Relaxed structures: Hf4ZrN5

Biaxial strain was applied to Hf4ZrN5 in the (001) plane. Positive strain is tensile. The atoms and the rest of the lattice relaxed, so that the only stress is the imposed one.

Hf4ZrN5 (I4/mmm), -2% biaxial strain in the (001) plane, relaxed in r2SCAN (VASP):
{"group": "I4/mmm", "cell": {"a": 3.134, "c": 22.885}, "sites": [["Hf", "4e", 0, 0, 0.2017], ["Hf", "4e", 0, 0, 0.4011], ["N", "2b", 0, 0, 0.5], ["N", "4e", 0, 0, 0.1024], ["N", "4e", 0, 0, 0.302], ["Zr", "2a", 0, 0, 0]]}

Hf4ZrN5 (I4/mmm), -2% biaxial strain in the (001) plane, relaxed in PBEsol (Quantum ESPRESSO):
{"group": "I4/mmm", "cell": {"a": 3.121, "c": 22.752}, "sites": [["Hf", "4e", 0, 0, 0.201], ["Hf", "4e", 0, 0, 0.4007], ["N", "2b", 0, 0, 0.5], ["N", "4e", 0, 0, 0.1017], ["N", "4e", 0, 0, 0.3011], ["Zr", "2a", 0, 0, 0]]}

Hf4ZrN5 (I4/mmm), -2% biaxial strain in the (001) plane, relaxed in LDA (VASP):
{"group": "I4/mmm", "cell": {"a": 3.099, "c": 22.582}, "sites": [["Hf", "4e", 0, 0, 0.2009], ["Hf", "4e", 0, 0, 0.4005], ["N", "2b", 0, 0, 0.5], ["N", "4e", 0, 0, 0.1017], ["N", "4e", 0, 0, 0.3009], ["Zr", "2a", 0, 0, 0]]}

Hf4ZrN5 (I4/mmm), -1% biaxial strain in the (001) plane, relaxed in r2SCAN (VASP):
{"group": "I4/mmm", "cell": {"a": 3.166, "c": 22.787}, "sites": [["Hf", "4e", 0, 0, 0.2014], ["Hf", "4e", 0, 0, 0.4009], ["N", "2b", 0, 0, 0.5], ["N", "4e", 0, 0, 0.1023], ["N", "4e", 0, 0, 0.3016], ["Zr", "2a", 0, 0, 0]]}

Hf4ZrN5 (I4/mmm), -1% biaxial strain in the (001) plane, relaxed in PBEsol (Quantum ESPRESSO):
{"group": "I4/mmm", "cell": {"a": 3.153, "c": 22.669}, "sites": [["Hf", "4e", 0, 0, 0.2007], ["Hf", "4e", 0, 0, 0.4006], ["N", "2b", 0, 0, 0.5], ["N", "4e", 0, 0, 0.1016], ["N", "4e", 0, 0, 0.3009], ["Zr", "2a", 0, 0, 0]]}

Hf4ZrN5 (I4/mmm), -1% biaxial strain in the (001) plane, relaxed in LDA (VASP):
{"group": "I4/mmm", "cell": {"a": 3.131, "c": 22.505}, "sites": [["Hf", "4e", 0, 0, 0.2007], ["Hf", "4e", 0, 0, 0.4004], ["N", "2b", 0, 0, 0.5], ["N", "4e", 0, 0, 0.1016], ["N", "4e", 0, 0, 0.3007], ["Zr", "2a", 0, 0, 0]]}

Hf4ZrN5 (I4/mmm), +1% biaxial strain in the (001) plane, relaxed in r2SCAN (VASP):
{"group": "I4/mmm", "cell": {"a": 3.23, "c": 22.574}, "sites": [["Hf", "4e", 0, 0, 0.2007], ["Hf", "4e", 0, 0, 0.4005], ["N", "2b", 0, 0, 0.5], ["N", "4e", 0, 0, 0.1019], ["N", "4e", 0, 0, 0.3008], ["Zr", "2a", 0, 0, 0]]}

Hf4ZrN5 (I4/mmm), +1% biaxial strain in the (001) plane, relaxed in PBEsol (Quantum ESPRESSO):
{"group": "I4/mmm", "cell": {"a": 3.217, "c": 22.484}, "sites": [["Hf", "4e", 0, 0, 0.2004], ["Hf", "4e", 0, 0, 0.4005], ["N", "2b", 0, 0, 0.5], ["N", "4e", 0, 0, 0.1013], ["N", "4e", 0, 0, 0.3005], ["Zr", "2a", 0, 0, 0]]}

Hf4ZrN5 (I4/mmm), +1% biaxial strain in the (001) plane, relaxed in LDA (VASP):
{"group": "I4/mmm", "cell": {"a": 3.194, "c": 22.328}, "sites": [["Hf", "4e", 0, 0, 0.2004], ["Hf", "4e", 0, 0, 0.4002], ["N", "2b", 0, 0, 0.5], ["N", "4e", 0, 0, 0.1014], ["N", "4e", 0, 0, 0.3004], ["Zr", "2a", 0, 0, 0]]}

Hf4ZrN5 (I4/mmm), +2% biaxial strain in the (001) plane, relaxed in r2SCAN (VASP):
{"group": "I4/mmm", "cell": {"a": 3.262, "c": 22.478}, "sites": [["Hf", "4e", 0, 0, 0.2005], ["Hf", "4e", 0, 0, 0.4005], ["N", "2b", 0, 0, 0.5], ["N", "4e", 0, 0, 0.1018], ["N", "4e", 0, 0, 0.3005], ["Zr", "2a", 0, 0, 0]]}

Hf4ZrN5 (I4/mmm), +2% biaxial strain in the (001) plane, relaxed in PBEsol (Quantum ESPRESSO):
{"group": "I4/mmm", "cell": {"a": 3.249, "c": 22.397}, "sites": [["Hf", "4e", 0, 0, 0.2003], ["Hf", "4e", 0, 0, 0.4004], ["N", "2b", 0, 0, 0.5], ["N", "4e", 0, 0, 0.1013], ["N", "4e", 0, 0, 0.3003], ["Zr", "2a", 0, 0, 0]]}

Hf4ZrN5 (I4/mmm), +2% biaxial strain in the (001) plane, relaxed in LDA (VASP):
{"group": "I4/mmm", "cell": {"a": 3.226, "c": 22.245}, "sites": [["Hf", "4e", 0, 0, 0.2003], ["Hf", "4e", 0, 0, 0.4002], ["N", "2b", 0, 0, 0.5], ["N", "4e", 0, 0, 0.1014], ["N", "4e", 0, 0, 0.3003], ["Zr", "2a", 0, 0, 0]]}

Hf4ZrN5 (I4/mmm), +2% biaxial strain in the (001) plane, other dimensions held, relaxed in r2SCAN (VASP):
{"group": "I4/mmm", "cell": {"a": 3.262, "c": 22.685}, "sites": [["Hf", "4e", 0, 0, 0.2006], ["Hf", "4e", 0, 0, 0.4005], ["N", "2b", 0, 0, 0.5], ["N", "4e", 0, 0, 0.102], ["N", "4e", 0, 0, 0.3007], ["Zr", "2a", 0, 0, 0]]}

Hf4ZrN5 (I4/mmm), +2% biaxial strain in the (001) plane, other dimensions held, relaxed in PBEsol (Quantum ESPRESSO):
{"group": "I4/mmm", "cell": {"a": 3.249, "c": 22.58}, "sites": [["Hf", "4e", 0, 0, 0.2003], ["Hf", "4e", 0, 0, 0.4005], ["N", "2b", 0, 0, 0.5], ["N", "4e", 0, 0, 0.1013], ["N", "4e", 0, 0, 0.3004], ["Zr", "2a", 0, 0, 0]]}

Hf4ZrN5 (I4/mmm), +2% biaxial strain in the (001) plane, other dimensions held, relaxed in LDA (VASP):
{"group": "I4/mmm", "cell": {"a": 3.226, "c": 22.42}, "sites": [["Hf", "4e", 0, 0, 0.2004], ["Hf", "4e", 0, 0, 0.4002], ["N", "2b", 0, 0, 0.5], ["N", "4e", 0, 0, 0.1014], ["N", "4e", 0, 0, 0.3003], ["Zr", "2a", 0, 0, 0]]}
